Crystal record: Sc2Y3AlN6 (P2/m)

Sc2Y3AlN6 was derived from Sc2In3AlN6 (P2/m; itself made from ScN by substitution) by replacing In by Y.

How was it computed?
The geometry is from PBE (VASP, 520 eV cutoff) under symmetry constraints. Values from the machine-learned potential SevenNet-l3i5 follow a separate relaxation.

Computing times, on virtual CPUs of a shared server
Method | k-points | One run
PBE (VASP) | 5×8×3 | 4.4 min on 1 CPU
SevenNet-l3i5 | n/a | under 1 s on 1 CPU
One run is the wall time to compute the 12-atom cell from scratch, at fixed geometry with those k-points, plus any analysis of its bands, orbitals and charges, which differs between methods.

What does the calculation predict?
Method | Band gap (eV) | Formation energy (eV/atom) | Volume per atom (Å³) | Bulk modulus (GPa)
PBE | 0.24 | −1.565 | 12.69 | n/a
SevenNet-l3i5 | n/a | −1.586 | 12.75 | 169

The PBE gap is so narrow that the bands may be crossed or inverted.

What is known of its stability?
At 0 K, SevenNet-l3i5 finds no imaginary vibration in a supercell of 24 atoms.

Where are the atoms?
The crystal is monoclinic (P2/m). Its primitive cell in fractional coordinates:
a, b, c = 5.732, 3.291, 8.072 Å; α, β, γ = 90°, 90.71°, 90°
N 0.6832 0 0.1687
N 0 0 0.5
N 0.3168 0 0.8313
N 0.1418 0.5 0.1528
N 0.5 0.5 0.5
N 0.8582 0.5 0.8472
Al 0 0 0
Sc 0.8357 0.5 0.3276
Sc 0.1643 0.5 0.6724
Y 0.3253 0 0.3314
Y 0.6747 0 0.6686
Y 0.5 0.5 0

Y has 6 N at 2.32 to 2.45 Å; Sc has 6 N at 2.26 to 2.39 Å; Al has 6 N at 2.21 to 2.28 Å.